Relaxed structures: CdZnO2

One point defect at a time was put into CdZnO2: O vacancy (next to 1 Cd and 3 Zn); Zn vacancy (site 1 of 2); Cd-on-Zn antisite (site 2 of 2). The perfect cell has 32 atoms. Its lattice was held, and the atoms relaxed.

A neutral O vacancy (next to 1 Cd and 3 Zn) in CdZnO2 (P3m1), 32-atom cell, relaxed in r2SCAN (VASP):
{"group": "P3m1", "cell": {"a": 6.791, "c": 11.269}, "sites": [["Cd", "1a", 0, 0, 0.0168], ["Cd", "1c", "2/3", "1/3", 0.6904], ["Cd", "3d", 0.1662, 0.3323, 0.7385], ["Cd", "3d", 0.5027, 0.0055, 0.0014], ["O", "1a", 0, 0, 0.3112], ["O", "1a", 0, 0, 0.8218], ["O", "1c", "2/3", "1/3", 0.092], ["O", "3d", 0.166, 0.3319, 0.5388], ["O", "3d", 0.171, 0.3419, 0.0893], ["O", "3d", 0.5009, 0.0017, 0.3186], ["O", "3d", 0.5104, 0.0208, 0.8068], ["Zn", "1a", 0, 0, 0.4857], ["Zn", "1c", "2/3", "1/3", 0.2635], ["Zn", "3d", 0.0086, 0.5043, 0.4916], ["Zn", "3d", 0.1677, 0.3354, 0.2618]]}

A neutral O vacancy (next to 1 Cd and 3 Zn) in CdZnO2 (P3m1), 32-atom cell, relaxed in PBEsol (Quantum ESPRESSO):
{"group": "P3m1", "cell": {"a": 6.754, "c": 11.24}, "sites": [["Cd", "1a", 0, 0, 0.0167], ["Cd", "1c", "2/3", "1/3", 0.69], ["Cd", "3d", 0.1661, 0.3323, 0.7386], ["Cd", "3d", 0.5029, 0.0057, 0.0005], ["O", "1a", 0, 0, 0.311], ["O", "1a", 0, 0, 0.8224], ["O", "1c", "2/3", "1/3", 0.0917], ["O", "3d", 0.1657, 0.3314, 0.5397], ["O", "3d", 0.1713, 0.3426, 0.0888], ["O", "3d", 0.5009, 0.0018, 0.3189], ["O", "3d", 0.511, 0.022, 0.8065], ["Zn", "1a", 0, 0, 0.4857], ["Zn", "1c", "2/3", "1/3", 0.2634], ["Zn", "3d", 0.0079, 0.504, 0.4922], ["Zn", "3d", 0.1679, 0.3357, 0.2616]]}

A neutral Zn vacancy (site 1 of 2) in CdZnO2 (P3m1), 32-atom cell, spin-polarized, relaxed in r2SCAN (VASP):
{"group": "P3m1", "cell": {"a": 6.791, "c": 11.269}, "sites": [["Cd", "1a", 0, 0, 0.0034], ["Cd", "1c", "2/3", "1/3", 0.7336], ["Cd", "3d", 0.1678, 0.3355, 0.7323], ["Cd", "3d", 0.502, 0.0041, 0.0108], ["O", "1a", 0, 0, 0.3108], ["O", "1a", 0, 0, 0.8114], ["O", "1c", "2/3", "1/3", 0.0861], ["O", "1c", "2/3", "1/3", 0.5354], ["O", "3d", 0.0001, 0.5, 0.8156], ["O", "3d", 0.0441, 0.522, 0.3156], ["O", "3d", 0.1653, 0.3306, 0.087], ["O", "3d", 0.1659, 0.3317, 0.537], ["Zn", "1a", 0, 0, 0.4865], ["Zn", "3d", 0.1647, 0.3294, 0.259], ["Zn", "3d", 0.5007, 0.0013, 0.4853]]}

A neutral Zn vacancy (site 1 of 2) in CdZnO2 (P3m1), 32-atom cell, spin-polarized, relaxed in PBEsol (Quantum ESPRESSO):
{"group": "P3m1", "cell": {"a": 6.754, "c": 11.24}, "sites": [["Cd", "1a", 0, 0, 0.0052], ["Cd", "1c", "2/3", "1/3", 0.7348], ["Cd", "3d", 0.1671, 0.3343, 0.7312], ["Cd", "3d", 0.5005, 0.001, 0.0101], ["O", "1a", 0, 0, 0.31], ["O", "1a", 0, 0, 0.8136], ["O", "1c", "2/3", "1/3", 0.0788], ["O", "1c", "2/3", "1/3", 0.538], ["O", "3d", 0.0019, 0.501, 0.8157], ["O", "3d", 0.0363, 0.5182, 0.315], ["O", "3d", 0.1656, 0.3311, 0.0882], ["O", "3d", 0.1658, 0.3316, 0.5372], ["Zn", "1a", 0, 0, 0.4859], ["Zn", "3d", 0.1668, 0.3336, 0.262], ["Zn", "3d", 0.5016, 0.0032, 0.4837]]}

A neutral Cd-on-Zn antisite (site 2 of 2) in CdZnO2 (P3m1), 32-atom cell, relaxed in r2SCAN (VASP):
{"group": "P3m1", "cell": {"a": 6.791, "c": 11.269}, "sites": [["Cd", "1a", 0, 0, 0.0108], ["Cd", "1a", 0, 0, 0.4878], ["Cd", "1c", "2/3", "1/3", 0.7265], ["Cd", "3d", 0.1679, 0.3357, 0.7375], ["Cd", "3d", 0.5023, 0.0046, 0.0075], ["O", "1a", 0, 0, 0.2955], ["O", "1a", 0, 0, 0.8158], ["O", "1c", "2/3", "1/3", 0.0928], ["O", "1c", "2/3", "1/3", 0.5315], ["O", "3d", 0.0014, 0.5007, 0.3116], ["O", "3d", 0.1686, 0.3371, 0.0862], ["O", "3d", 0.1791, 0.3581, 0.5431], ["O", "3d", 0.5033, 0.0065, 0.815], ["Zn", "1c", "2/3", "1/3", 0.2644], ["Zn", "3d", 0.0028, 0.5014, 0.4856], ["Zn", "3d", 0.1686, 0.3372, 0.2578]]}

A neutral Cd-on-Zn antisite (site 2 of 2) in CdZnO2 (P3m1), 32-atom cell, relaxed in PBEsol (Quantum ESPRESSO):
{"group": "P3m1", "cell": {"a": 6.754, "c": 11.24}, "sites": [["Cd", "1a", 0, 0, 0.0099], ["Cd", "1a", 0, 0, 0.4887], ["Cd", "1c", "2/3", "1/3", 0.7263], ["Cd", "3d", 0.1678, 0.3356, 0.7374], ["Cd", "3d", 0.5023, 0.0047, 0.0068], ["O", "1a", 0, 0, 0.2963], ["O", "1a", 0, 0, 0.8163], ["O", "1c", "2/3", "1/3", 0.0924], ["O", "1c", "2/3", "1/3", 0.5319], ["O", "3d", 0.0014, 0.5007, 0.3114], ["O", "3d", 0.1685, 0.337, 0.0859], ["O", "3d", 0.179, 0.358, 0.5437], ["O", "3d", 0.5033, 0.0067, 0.8153], ["Zn", "1c", "2/3", "1/3", 0.2642], ["Zn", "3d", 0.0025, 0.5012, 0.4856], ["Zn", "3d", 0.1684, 0.3369, 0.2578]]}
